Relaxed structures: RuSi

The crystal structure of RuSi was changed from P4/nmm to CsCl type, NiAs type or rocksalt. The composition was held, and the atoms and the lattice relaxed within each structure's symmetry.

RuSi (P4/nmm), relaxed in r2SCAN (VASP):
{"group": "P4/nmm", "origin": 2, "cell": {"a": 3.087, "c": 5.536}, "sites": [["Ru", "2c", 0.25, 0.25, 0.8119], ["Si", "2c", 0.25, 0.25, 0.3679]]}

RuSi (P4/nmm), relaxed in TM (VASP):
{"group": "P4/nmm", "origin": 2, "cell": {"a": 3.075, "c": 5.508}, "sites": [["Ru", "2c", 0.25, 0.25, 0.8161], ["Si", "2c", 0.25, 0.25, 0.3687]]}

RuSi (Pm-3m), relaxed in r2SCAN (VASP):
{"group": "Pm-3m", "cell": {"a": 2.917}, "sites": [["Ru", "1a", 0, 0, 0], ["Si", "1b", 0.5, 0.5, 0.5]]}

RuSi (Pm-3m), relaxed in TM (VASP):
{"group": "Pm-3m", "cell": {"a": 2.913}, "sites": [["Ru", "1a", 0, 0, 0], ["Si", "1b", 0.5, 0.5, 0.5]]}

RuSi (P63/mmc), unstable to distortion according to a learned potential, relaxed in r2SCAN (VASP):
{"group": "P6_3/mmc", "cell": {"a": 3.323, "c": 5.918}, "sites": [["Ru", "2a", 0, 0, 0], ["Si", "2c", "1/3", "2/3", 0.25]]}

RuSi (P63/mmc), unstable to distortion according to a learned potential, relaxed in TM (VASP):
{"group": "P6_3/mmc", "cell": {"a": 3.29, "c": 5.966}, "sites": [["Ru", "2a", 0, 0, 0], ["Si", "2c", "1/3", "2/3", 0.25]]}

RuSi (Fm-3m), unstable to distortion according to a learned potential, relaxed in r2SCAN (VASP):
{"group": "Fm-3m", "cell": {"a": 4.86}, "sites": [["Ru", "4a", 0, 0, 0], ["Si", "4b", 0, 0, 0.5]]}

RuSi (Fm-3m), unstable to distortion according to a learned potential, relaxed in TM (VASP):
{"group": "Fm-3m", "cell": {"a": 4.842}, "sites": [["Ru", "4a", 0, 0, 0], ["Si", "4b", 0, 0, 0.5]]}
